Relaxed structures: Zr2Nb3C2N3

In Zr2Nb3C2N3 at 6 GPa, every Zr atom was replaced by Ti or Hf. Each began in the structure of Zr2Nb3C2N3, and the atoms and the lattice relaxed at 6 GPa within its symmetry.

Ti2Nb3C2N3 (R3m), at 6 GPa, relaxed in r2SCAN (VASP):
{"group": "R3m", "cell": {"a": 3.075, "c": 37.763}, "sites": [["C", "3a", 0, 0, 0.0002], ["C", "3a", 0, 0, 0.2008], ["N", "3a", 0, 0, 0.4028], ["N", "3a", 0, 0, 0.5985], ["N", "3a", 0, 0, 0.7979], ["Nb", "3a", 0, 0, 0.3008], ["Nb", "3a", 0, 0, 0.5003], ["Nb", "3a", 0, 0, 0.6996], ["Ti", "3a", 0, 0, 0.1007], ["Ti", "3a", 0, 0, 0.8983]]}

Ti2Nb3C2N3 (R3m), at 6 GPa, relaxed in PBEsol (Quantum ESPRESSO):
{"group": "R3m", "cell": {"a": 3.052, "c": 37.441}, "sites": [["C", "3a", 0, 0, 0.0003], ["C", "3a", 0, 0, 0.2008], ["N", "3a", 0, 0, 0.4028], ["N", "3a", 0, 0, 0.5982], ["N", "3a", 0, 0, 0.798], ["Nb", "3a", 0, 0, 0.3003], ["Nb", "3a", 0, 0, 0.5001], ["Nb", "3a", 0, 0, 0.7002], ["Ti", "3a", 0, 0, 0.1007], ["Ti", "3a", 0, 0, 0.8986]]}

Hf2Nb3C2N3 (R3m), at 6 GPa, relaxed in r2SCAN (VASP) (doubtful: two programs disagree under PBEsol):
{"group": "R3m", "cell": {"a": 3.165, "c": 38.509}, "sites": [["C", "3a", 0, 0, 0.8002], ["C", "3a", 0, 0, 0.9997], ["Hf", "3a", 0, 0, 0.101], ["Hf", "3a", 0, 0, 0.8995], ["N", "3a", 0, 0, 0.2022], ["N", "3a", 0, 0, 0.3994], ["N", "3a", 0, 0, 0.5986], ["Nb", "3a", 0, 0, 0.3028], ["Nb", "3a", 0, 0, 0.4997], ["Nb", "3a", 0, 0, 0.6969]]}

Hf2Nb3C2N3 (R3m), at 6 GPa, relaxed in PBEsol (Quantum ESPRESSO) (doubtful: two programs disagree under PBEsol):
{"group": "R3m", "cell": {"a": 3.141, "c": 38.284}, "sites": [["C", "3a", 0, 0, 0.0003], ["C", "3a", 0, 0, 0.1994], ["Hf", "3a", 0, 0, 0.1002], ["Hf", "3a", 0, 0, 0.8994], ["N", "3a", 0, 0, 0.4004], ["N", "3a", 0, 0, 0.601], ["N", "3a", 0, 0, 0.7987], ["Nb", "3a", 0, 0, 0.3026], ["Nb", "3a", 0, 0, 0.5001], ["Nb", "3a", 0, 0, 0.698]]}
